Relaxed structures: ZnS

Shear strain was applied to ZnS between [0001] and [1-100]. The strain is the decrease of the right angle between them, in hundredths of a radian. Only the atoms relaxed in the strained cells.

ZnS (P3m1), +1.8% shear strain between [0001] and [1-100], relaxed in r2SCAN:
{"group": "Cm", "cell": {"a": 6.597, "b": 3.808, "c": 24.937, "beta": 91.03}, "sites": [["S", "2a", 0.0006, 0, 0.9065], ["S", "2a", 0.0009, 0, 0.6562], ["S", "2a", 0.001, 0, 0.4061], ["S", "2a", 0.1673, 0.5, 0.0313], ["S", "2a", 0.1673, 0.5, 0.2813], ["S", "2a", 0.3339, 0, 0.1562], ["S", "2a", 0.3341, 0, 0.7814], ["S", "2a", 0.3345, 0, 0.531], ["Zn", "2a", 0.1656, 0.5, 0.1249], ["Zn", "2a", 0.1661, 0.5, 0.3749], ["Zn", "2a", 0.3325, 0, 0.8751], ["Zn", "2a", 0.3325, 0, 0.2499], ["Zn", "2a", 0.3326, 0, 0.6247], ["Zn", "2a", 0.4991, 0.5, 0.0001], ["Zn", "2a", 0.4992, 0.5, 0.7499], ["Zn", "2a", 0.4995, 0.5, 0.4997]]}

ZnS (P3m1), +1.8% shear strain between [0001] and [1-100], relaxed in PBEsol:
{"group": "Cm", "cell": {"a": 6.556, "b": 3.785, "c": 24.786, "beta": 91.03}, "sites": [["S", "2a", 0.0006, 0, 0.9065], ["S", "2a", 0.0009, 0, 0.6562], ["S", "2a", 0.0009, 0, 0.4061], ["S", "2a", 0.1673, 0.5, 0.2813], ["S", "2a", 0.1674, 0.5, 0.0313], ["S", "2a", 0.334, 0, 0.1562], ["S", "2a", 0.3342, 0, 0.7813], ["S", "2a", 0.3345, 0, 0.531], ["Zn", "2a", 0.1657, 0.5, 0.1249], ["Zn", "2a", 0.166, 0.5, 0.3749], ["Zn", "2a", 0.3324, 0, 0.8751], ["Zn", "2a", 0.3324, 0, 0.2499], ["Zn", "2a", 0.3326, 0, 0.6247], ["Zn", "2a", 0.4991, 0.5, 0.0001], ["Zn", "2a", 0.4992, 0.5, 0.7499], ["Zn", "2a", 0.4995, 0.5, 0.4997]]}

ZnS (P3m1), +3.6% shear strain between [0001] and [1-100], relaxed in r2SCAN:
{"group": "Cm", "cell": {"a": 6.597, "b": 3.808, "c": 24.94, "beta": 92.06}, "sites": [["S", "2a", 0.0013, 0, 0.9065], ["S", "2a", 0.0018, 0, 0.6562], ["S", "2a", 0.002, 0, 0.4061], ["S", "2a", 0.1678, 0.5, 0.2813], ["S", "2a", 0.1678, 0.5, 0.0313], ["S", "2a", 0.334, 0, 0.1562], ["S", "2a", 0.3353, 0, 0.7814], ["S", "2a", 0.3361, 0, 0.531], ["Zn", "2a", 0.1641, 0.5, 0.1249], ["Zn", "2a", 0.1655, 0.5, 0.3749], ["Zn", "2a", 0.3314, 0, 0.2499], ["Zn", "2a", 0.3317, 0, 0.8751], ["Zn", "2a", 0.3319, 0, 0.6247], ["Zn", "2a", 0.4981, 0.5, 0.0001], ["Zn", "2a", 0.4986, 0.5, 0.7499], ["Zn", "2a", 0.4993, 0.5, 0.4997]]}

ZnS (P3m1), +3.6% shear strain between [0001] and [1-100], relaxed in PBEsol:
{"group": "Cm", "cell": {"a": 6.557, "b": 3.785, "c": 24.789, "beta": 92.06}, "sites": [["S", "2a", 0.0013, 0, 0.9065], ["S", "2a", 0.0017, 0, 0.6562], ["S", "2a", 0.0019, 0, 0.4062], ["S", "2a", 0.1679, 0.5, 0.2813], ["S", "2a", 0.1679, 0.5, 0.0313], ["S", "2a", 0.3343, 0, 0.1562], ["S", "2a", 0.3353, 0, 0.7813], ["S", "2a", 0.336, 0, 0.531], ["Zn", "2a", 0.1643, 0.5, 0.1249], ["Zn", "2a", 0.1654, 0.5, 0.3749], ["Zn", "2a", 0.3314, 0, 0.2499], ["Zn", "2a", 0.3316, 0, 0.8751], ["Zn", "2a", 0.3318, 0, 0.6247], ["Zn", "2a", 0.4981, 0.5, 0.0001], ["Zn", "2a", 0.4985, 0.5, 0.7499], ["Zn", "2a", 0.4992, 0.5, 0.4997]]}

ZnS (P3m1), +5.4% shear strain between [0001] and [1-100], relaxed in r2SCAN:
{"group": "Cm", "cell": {"a": 6.599, "b": 3.808, "c": 24.945, "beta": 93.09}, "sites": [["S", "2a", 0.0021, 0, 0.9065], ["S", "2a", 0.0027, 0, 0.6562], ["S", "2a", 0.003, 0, 0.4062], ["S", "2a", 0.168, 0.5, 0.2813], ["S", "2a", 0.1681, 0.5, 0.0313], ["S", "2a", 0.3337, 0, 0.1562], ["S", "2a", 0.3367, 0, 0.7814], ["S", "2a", 0.338, 0, 0.531], ["Zn", "2a", 0.1622, 0.5, 0.1249], ["Zn", "2a", 0.1649, 0.5, 0.3749], ["Zn", "2a", 0.33, 0, 0.2499], ["Zn", "2a", 0.3311, 0, 0.8751], ["Zn", "2a", 0.3313, 0, 0.6247], ["Zn", "2a", 0.497, 0.5, 0.0001], ["Zn", "2a", 0.4983, 0.5, 0.7499], ["Zn", "2a", 0.4995, 0.5, 0.4997]]}

ZnS (P3m1), +5.4% shear strain between [0001] and [1-100], relaxed in PBEsol:
{"group": "Cm", "cell": {"a": 6.558, "b": 3.785, "c": 24.794, "beta": 93.09}, "sites": [["S", "2a", 0.002, 0, 0.9065], ["S", "2a", 0.0026, 0, 0.6562], ["S", "2a", 0.003, 0, 0.4062], ["S", "2a", 0.1682, 0.5, 0.2813], ["S", "2a", 0.1683, 0.5, 0.0313], ["S", "2a", 0.3342, 0, 0.1562], ["S", "2a", 0.3366, 0, 0.7813], ["S", "2a", 0.3379, 0, 0.531], ["Zn", "2a", 0.1625, 0.5, 0.1248], ["Zn", "2a", 0.1648, 0.5, 0.3749], ["Zn", "2a", 0.3301, 0, 0.2499], ["Zn", "2a", 0.3309, 0, 0.875], ["Zn", "2a", 0.3311, 0, 0.6247], ["Zn", "2a", 0.497, 0.5, 0.0001], ["Zn", "2a", 0.4982, 0.5, 0.7499], ["Zn", "2a", 0.4993, 0.5, 0.4997]]}
